Computed properties of SrAl2O4 (Pnma)

SrAl2O4 was built from CaAl2O4 (Pnma) by replacing Ca by Sr.

We optimised the atoms and lattice with plane-wave r2SCAN in our DFT code, keeping the symmetry. We then ran the hybrid HSE06 (VASP) on the result. For comparison we relaxed it with PBEsol (our DFT code).

Computing times, on virtual CPUs of a shared AMD EPYC server
Method | k-points | One run
r2SCAN (our DFT code) | 3×8×2 | 74 s on 1 CPU
PBEsol (our DFT code) | 3×8×2 | 44 s on 1 CPU
r2SCAN+D3(BJ) (our DFT code) | 3×8×2 | 34 s on 1 CPU
MGGAC (VASP) | 3×8×2 | not given
HSE06 (VASP) | 2×5×1 | not given
DD-r2SCANH (our DFT code) | 2×5×1 | 91 s on 1 CPU
One run is the wall time to compute the 28-atom cell from scratch, at fixed geometry with those k-points, plus any analysis of its bands, orbitals and charges, which differs between methods. One run of DD-r2SCANH (our DFT code) leaves out the run for its permittivity.

data_SrAl2O4
_symmetry_space_group_name_H-M 'Pnma'
_symmetry_Int_Tables_number 62
_cell_length_a 9.231
_cell_length_b 2.906
_cell_length_c 10.6
_cell_angle_alpha 90
_cell_angle_beta 90
_cell_angle_gamma 90
loop_
_atom_site_label
_atom_site_fract_x
_atom_site_fract_y
_atom_site_fract_z
O1 0.0692 0.25 0.4274
O2 0.2988 0.25 0.1431
O3 0.3902 0.25 0.4853
O4 0.0256 0.75 0.2137
Al1 0.0635 0.25 0.6064
Al2 0.0783 0.25 0.1011
Sr1 0.243 0.25 0.8426

Property | Method and value
Band gap (eV) | r2SCAN gives 5.18, HSE06 gives 6.25, PBEsol gives 4.51
Formation energy (eV/atom) | r2SCAN gives −3.164, PBEsol gives −2.986
Volume per atom (Å³) | r2SCAN gives 10.15, PBEsol gives 10.11
Mean static permittivity | r2SCAN gives 12.6, PBEsol gives 12.6
Bulk modulus (GPa) | PBEsol gives 180
Harmonic-mean electron mass (m_e) | r2SCAN gives 0.669, PBEsol gives 0.658

In r2SCAN the gap is direct; the valence edge is mainly O p; the conduction edge is mainly Sr d. The hybrid DD-r2SCANH in our DFT code disagrees on the band gap, giving 7.84 eV.

A sample of this composition has been made, with a cell that fits P21 (quoted by Rouxel et al., 2026).

At 0 K, r2SCAN finds no imaginary vibration at the zone centre.